Relaxed structures: GaAlN2

In GaAlN2, every Ga atom was replaced by B, Sc or In. Each began in the structure of GaAlN2, and the atoms and the lattice relaxed within its symmetry.

GaAlN2 (P3m1), relaxed in PBE+D3 (GPAW):
{"group": "P3m1", "cell": {"a": 3.178, "c": 5.158}, "sites": [["Al", "1a", 0, 0, 0.4974], ["Ga", "1c", "2/3", "1/3", 0.0001], ["N", "1a", 0, 0, 0.8654], ["N", "1c", "2/3", "1/3", 0.387]]}

InAlN2 (P3m1), relaxed in PBE+D3 (GPAW):
{"group": "P3m1", "cell": {"a": 3.315, "c": 5.475}, "sites": [["Al", "1a", 0, 0, 0.5018], ["In", "1c", "2/3", "1/3", 0.0028], ["N", "1a", 0, 0, 0.8438], ["N", "1c", "2/3", "1/3", 0.4016]]}

ScAlN2 (P3m1), held on the lattice of GaAlN2, relaxed in PBEsol (Quantum ESPRESSO):
{"group": "P3m1", "cell": {"a": 3.146, "c": 5.097}, "sites": [["Al", "1a", 0, 0, 0.4983], ["N", "1a", 0, 0, 0.8572], ["N", "1c", "2/3", "1/3", 0.4], ["Sc", "1c", "2/3", "1/3", 0.9945]]}
